Relaxed structures: Hf2CrIn

A uniaxial stress strained Hf2CrIn along [100]. Positive strain is tensile. Indices refer to the conventional cell of the ordered crystal (P4/mmm). The atoms and the rest of the lattice relaxed, so that the only stress is the imposed one.

Hf2CrIn (P4/mmm), relaxed in rev-vdW-DF2 (VASP):
{"group": "P4/mmm", "cell": {"a": 3.276, "c": 7.016}, "sites": [["Cr", "1c", 0.5, 0.5, 0], ["Hf", "2g", 0, 0, 0.2118], ["In", "1d", 0.5, 0.5, 0.5]]}

Hf2CrIn (P4/mmm), relaxed in OFR2 (VASP):
{"group": "P4/mmm", "cell": {"a": 3.284, "c": 6.87}, "sites": [["Cr", "1c", 0.5, 0.5, 0], ["Hf", "2g", 0, 0, 0.214], ["In", "1d", 0.5, 0.5, 0.5]]}

Hf2CrIn (P4/mmm), relaxed in r2SCAN+rVV10 (VASP):
{"group": "P4/mmm", "cell": {"a": 3.311, "c": 6.836}, "sites": [["Cr", "1c", 0.5, 0.5, 0], ["Hf", "2g", 0, 0, 0.2151], ["In", "1d", 0.5, 0.5, 0.5]]}

Hf2CrIn (P4/mmm), relaxed in HSE03+SOC (our DFT code):
{"group": "P4/mmm", "cell": {"a": 3.343, "c": 6.837}, "sites": [["Cr", "1c", 0.5, 0.5, 0], ["Hf", "2g", 0, 0, 0.2142], ["In", "1d", 0.5, 0.5, 0.5]]}

Hf2CrIn (P4/mmm), +0.8% uniaxial strain along [100], relaxed in r2SCAN (our DFT code):
{"group": "Pmmm", "cell": {"a": 3.32, "b": 3.349, "c": 6.839}, "sites": [["Cr", "1f", 0.5, 0.5, 0], ["Hf", "2q", 0, 0, 0.2157], ["In", "1h", 0.5, 0.5, 0.5]]}

Hf2CrIn (P4/mmm), +0.8% uniaxial strain along [100], relaxed in PBEsol (our DFT code):
{"group": "Pmmm", "cell": {"a": 3.259, "b": 3.284, "c": 6.936}, "sites": [["Cr", "1f", 0.5, 0.5, 0], ["Hf", "2q", 0, 0, 0.2132], ["In", "1h", 0.5, 0.5, 0.5]]}

Hf2CrIn (P4/mmm), +0.8% uniaxial strain along [100], relaxed in rev-vdW-DF2 (VASP):
{"group": "Pmmm", "cell": {"a": 3.277, "b": 3.302, "c": 6.97}, "sites": [["Cr", "1f", 0.5, 0.5, 0], ["Hf", "2q", 0, 0, 0.2126], ["In", "1h", 0.5, 0.5, 0.5]]}

Hf2CrIn (P4/mmm), +0.8% uniaxial strain along [100], relaxed in OFR2 (VASP):
{"group": "Pmmm", "cell": {"a": 3.283, "b": 3.31, "c": 6.832}, "sites": [["Cr", "1f", 0.5, 0.5, 0], ["Hf", "2q", 0, 0, 0.2147], ["In", "1h", 0.5, 0.5, 0.5]]}

Hf2CrIn (P4/mmm), +0.8% uniaxial strain along [100], relaxed in r2SCAN+rVV10 (VASP):
{"group": "Pmmm", "cell": {"a": 3.308, "b": 3.338, "c": 6.804}, "sites": [["Cr", "1f", 0.5, 0.5, 0], ["Hf", "2q", 0, 0, 0.2157], ["In", "1h", 0.5, 0.5, 0.5]]}

Hf2CrIn (P4/mmm), +0.8% uniaxial strain along [100], relaxed in HSE06 (our DFT code):
{"group": "Pmmm", "cell": {"a": 3.344, "b": 3.374, "c": 6.796}, "sites": [["Cr", "1f", 0.5, 0.5, 0], ["Hf", "2q", 0, 0, 0.2144], ["In", "1h", 0.5, 0.5, 0.5]]}

Hf2CrIn (P4/mmm), +0.8% uniaxial strain along [100], relaxed in HSE03+SOC (our DFT code):
{"group": "Pmmm", "cell": {"a": 3.339, "b": 3.37, "c": 6.81}, "sites": [["Cr", "1f", 0.5, 0.5, 0], ["Hf", "2q", 0, 0, 0.2148], ["In", "1h", 0.5, 0.5, 0.5]]}

Hf2CrIn (P4/mmm), +1.6% uniaxial strain along [100], relaxed in r2SCAN (our DFT code):
{"group": "Pmmm", "cell": {"a": 3.316, "b": 3.376, "c": 6.808}, "sites": [["Cr", "1f", 0.5, 0.5, 0], ["Hf", "2q", 0, 0, 0.2163], ["In", "1h", 0.5, 0.5, 0.5]]}

Hf2CrIn (P4/mmm), +1.6% uniaxial strain along [100], relaxed in PBEsol (our DFT code):
{"group": "Pmmm", "cell": {"a": 3.26, "b": 3.31, "c": 6.891}, "sites": [["Cr", "1f", 0.5, 0.5, 0], ["Hf", "2q", 0, 0, 0.214], ["In", "1h", 0.5, 0.5, 0.5]]}

Hf2CrIn (P4/mmm), +1.6% uniaxial strain along [100], relaxed in rev-vdW-DF2 (VASP):
{"group": "Pmmm", "cell": {"a": 3.278, "b": 3.328, "c": 6.925}, "sites": [["Cr", "1f", 0.5, 0.5, 0], ["Hf", "2q", 0, 0, 0.2134], ["In", "1h", 0.5, 0.5, 0.5]]}

Hf2CrIn (P4/mmm), +1.6% uniaxial strain along [100], relaxed in OFR2 (VASP):
{"group": "Pmmm", "cell": {"a": 3.281, "b": 3.336, "c": 6.797}, "sites": [["Cr", "1f", 0.5, 0.5, 0], ["Hf", "2q", 0, 0, 0.2154], ["In", "1h", 0.5, 0.5, 0.5]]}

Hf2CrIn (P4/mmm), +1.6% uniaxial strain along [100], relaxed in r2SCAN+rVV10 (VASP):
{"group": "Pmmm", "cell": {"a": 3.304, "b": 3.364, "c": 6.773}, "sites": [["Cr", "1f", 0.5, 0.5, 0], ["Hf", "2q", 0, 0, 0.2163], ["In", "1h", 0.5, 0.5, 0.5]]}

Hf2CrIn (P4/mmm), +1.6% uniaxial strain along [100], relaxed in HSE06 (our DFT code):
{"group": "Pmmm", "cell": {"a": 3.341, "b": 3.401, "c": 6.771}, "sites": [["Cr", "1f", 0.5, 0.5, 0], ["Hf", "2q", 0, 0, 0.2149], ["In", "1h", 0.5, 0.5, 0.5]]}

Hf2CrIn (P4/mmm), +1.6% uniaxial strain along [100], relaxed in HSE03+SOC (our DFT code):
{"group": "Pmmm", "cell": {"a": 3.335, "b": 3.396, "c": 6.785}, "sites": [["Cr", "1f", 0.5, 0.5, 0], ["Hf", "2q", 0, 0, 0.2153], ["In", "1h", 0.5, 0.5, 0.5]]}

Hf2CrIn (P4/mmm), +2.4% uniaxial strain along [100], relaxed in r2SCAN (our DFT code):
{"group": "Pmmm", "cell": {"a": 3.312, "b": 3.402, "c": 6.778}, "sites": [["Cr", "1f", 0.5, 0.5, 0], ["Hf", "2q", 0, 0, 0.2169], ["In", "1h", 0.5, 0.5, 0.5]]}

Hf2CrIn (P4/mmm), +2.4% uniaxial strain along [100], relaxed in PBEsol (our DFT code):
{"group": "Pmmm", "cell": {"a": 3.26, "b": 3.336, "c": 6.849}, "sites": [["Cr", "1f", 0.5, 0.5, 0], ["Hf", "2q", 0, 0, 0.2149], ["In", "1h", 0.5, 0.5, 0.5]]}

Hf2CrIn (P4/mmm), +2.4% uniaxial strain along [100], relaxed in rev-vdW-DF2 (VASP):
{"group": "Pmmm", "cell": {"a": 3.278, "b": 3.355, "c": 6.883}, "sites": [["Cr", "1f", 0.5, 0.5, 0], ["Hf", "2q", 0, 0, 0.2142], ["In", "1h", 0.5, 0.5, 0.5]]}

Hf2CrIn (P4/mmm), +2.4% uniaxial strain along [100], relaxed in OFR2 (VASP):
{"group": "Pmmm", "cell": {"a": 3.278, "b": 3.363, "c": 6.764}, "sites": [["Cr", "1f", 0.5, 0.5, 0], ["Hf", "2q", 0, 0, 0.216], ["In", "1h", 0.5, 0.5, 0.5]]}

Hf2CrIn (P4/mmm), +2.4% uniaxial strain along [100], relaxed in r2SCAN+rVV10 (VASP):
{"group": "Pmmm", "cell": {"a": 3.3, "b": 3.391, "c": 6.744}, "sites": [["Cr", "1f", 0.5, 0.5, 0], ["Hf", "2q", 0, 0, 0.2169], ["In", "1h", 0.5, 0.5, 0.5]]}

Hf2CrIn (P4/mmm), +2.4% uniaxial strain along [100], relaxed in HSE06 (our DFT code):
{"group": "Pmmm", "cell": {"a": 3.337, "b": 3.428, "c": 6.747}, "sites": [["Cr", "1f", 0.5, 0.5, 0], ["Hf", "2q", 0, 0, 0.2154], ["In", "1h", 0.5, 0.5, 0.5]]}

Hf2CrIn (P4/mmm), +2.4% uniaxial strain along [100], relaxed in HSE03+SOC (our DFT code):
{"group": "Pmmm", "cell": {"a": 3.331, "b": 3.423, "c": 6.761}, "sites": [["Cr", "1f", 0.5, 0.5, 0], ["Hf", "2q", 0, 0, 0.2158], ["In", "1h", 0.5, 0.5, 0.5]]}

Hf2CrIn (P4/mmm), +2.4% uniaxial strain along [100], other dimensions held, relaxed in r2SCAN (our DFT code):
{"group": "Pmmm", "cell": {"a": 3.323, "b": 3.402, "c": 6.871}, "sites": [["Cr", "1f", 0.5, 0.5, 0], ["Hf", "2q", 0, 0, 0.2154], ["In", "1h", 0.5, 0.5, 0.5]]}

Hf2CrIn (P4/mmm), +2.4% uniaxial strain along [100], other dimensions held, relaxed in PBEsol (our DFT code):
{"group": "Pmmm", "cell": {"a": 3.258, "b": 3.336, "c": 6.981}, "sites": [["Cr", "1f", 0.5, 0.5, 0], ["Hf", "2q", 0, 0, 0.2126], ["In", "1h", 0.5, 0.5, 0.5]]}

Hf2CrIn (P4/mmm), +2.4% uniaxial strain along [100], other dimensions held, relaxed in rev-vdW-DF2 (VASP):
{"group": "Pmmm", "cell": {"a": 3.276, "b": 3.355, "c": 7.016}, "sites": [["Cr", "1f", 0.5, 0.5, 0], ["Hf", "2q", 0, 0, 0.2119], ["In", "1h", 0.5, 0.5, 0.5]]}

Hf2CrIn (P4/mmm), +2.4% uniaxial strain along [100], other dimensions held, relaxed in OFR2 (VASP):
{"group": "Pmmm", "cell": {"a": 3.284, "b": 3.363, "c": 6.87}, "sites": [["Cr", "1f", 0.5, 0.5, 0], ["Hf", "2q", 0, 0, 0.2143], ["In", "1h", 0.5, 0.5, 0.5]]}

Hf2CrIn (P4/mmm), +2.4% uniaxial strain along [100], other dimensions held, relaxed in r2SCAN+rVV10 (VASP):
{"group": "Pmmm", "cell": {"a": 3.311, "b": 3.391, "c": 6.835}, "sites": [["Cr", "1f", 0.5, 0.5, 0], ["Hf", "2q", 0, 0, 0.2154], ["In", "1h", 0.5, 0.5, 0.5]]}

Hf2CrIn (P4/mmm), +2.4% uniaxial strain along [100], other dimensions held, relaxed in HSE06 (our DFT code):
{"group": "Pmmm", "cell": {"a": 3.347, "b": 3.428, "c": 6.822}, "sites": [["Cr", "1f", 0.5, 0.5, 0], ["Hf", "2q", 0, 0, 0.2142], ["In", "1h", 0.5, 0.5, 0.5]]}

Hf2CrIn (P4/mmm), +2.4% uniaxial strain along [100], other dimensions held, relaxed in HSE03+SOC (our DFT code):
{"group": "Pmmm", "cell": {"a": 3.343, "b": 3.423, "c": 6.837}, "sites": [["Cr", "1f", 0.5, 0.5, 0], ["Hf", "2q", 0, 0, 0.2146], ["In", "1h", 0.5, 0.5, 0.5]]}
